Ni3PdCu2Sn2 (Pn-3m)

This crystal was modelled from Ni2CuSn (Fm-3m) by replacing 25% of the Ni by Pd in an ordered pattern.

Method
We optimised the atoms and lattice with plane-wave r2SCAN in VASP, keeping the symmetry. For comparison we relaxed it with PBEsol (VASP) and the machine-learned potential MACE-MPA-0.

Computing times, on virtual CPUs of a shared Intel Xeon server
Method | k-points | One run
r2SCAN (VASP) | 5×5×5 | not given
r2SCAN (GPAW) | 5×5×5 | 36 min on 8 CPUs
PBEsol (VASP) | 5×5×5 | not given
SCAN+rVV10 (VASP) | 5×5×5 | not given
MACE-MPA-0 | n/a | 1.7 s on 1 CPU
One run is the wall time to compute the 16-atom cell from scratch, at fixed geometry with those k-points, plus any analysis of its bands, orbitals and charges, which differs between methods.

A machine-learned potential finds that this structure, once disturbed, distorts and gains at least 14 meV per atom. The properties listed below are for a state with no moment on Ni. The density of states is a broadened average over interpolated bands, and can be 20% or more from the value at the Fermi level itself.

Structure
The crystal is cubic (Pn-3m). Its primitive cell in extended XYZ format, in Å:
16
Lattice="6.0293 0 0 0 6.0293 0 0 0 6.0293" pbc="T T T"
Ni 1.507 1.507 1.507
Ni 4.522 1.507 4.522
Ni 4.522 4.522 1.507
Ni 4.522 4.522 4.522
Ni 1.507 4.522 1.507
Ni 1.507 1.507 4.522
Pd 1.507 4.522 4.522
Pd 4.522 1.507 1.507
Cu 0 0 0
Cu 0 3.015 3.015
Cu 3.015 0 3.015
Cu 3.015 3.015 0
Sn 3.015 3.015 3.015
Sn 3.015 0 0
Sn 0 3.015 0
Sn 0 0 3.015

Stability
At 0 K, MACE-MPA-0 finds almost no stiffness against one strain.

Properties
Method | Formation energy (eV/atom) | Volume per atom (Å³) | Density of states within 0.4 eV of E_F (states/eV per atom)
r2SCAN | −0.140 | 13.70 | 0.53
PBEsol | −0.206 | 13.50 | 0.55
MACE-MPA-0 | −0.175 | 14.01 | n/a

It has no band gap in r2SCAN.